Relaxed structures: Pd2In

In Pd2In, every In atom was replaced by Mn or Zn. Each began in the structure of Pd2In, and the atoms and the lattice relaxed within its symmetry.

Pd2In (Pnma), relaxed in PBEsol (VASP):
{"group": "Pnma", "cell": {"a": 5.63, "b": 4.172, "c": 8.263}, "sites": [["In", "4c", 0.172, 0.75, 0.4009], ["Pd", "4c", 0.0747, 0.75, 0.7327], ["Pd", "4c", 0.1532, 0.75, 0.0733]]}

Pd2Mn (Pnma), spin-polarized, not the ground state, relaxed in PBEsol (VASP):
{"group": "Pnma", "cell": {"a": 5.371, "b": 4.005, "c": 8.011}, "sites": [["Mn", "4c", 0.1572, 0.75, 0.4033], ["Pd", "4c", 0.0806, 0.75, 0.7336], ["Pd", "4c", 0.1503, 0.75, 0.0733]]}

Pd2Zn (Pnma), relaxed in PBEsol (VASP):
{"group": "Pnma", "cell": {"a": 5.306, "b": 4.121, "c": 7.723}, "sites": [["Pd", "4c", 0.0425, 0.75, 0.7255], ["Pd", "4c", 0.1709, 0.75, 0.0695], ["Zn", "4c", 0.1823, 0.75, 0.4011]]}
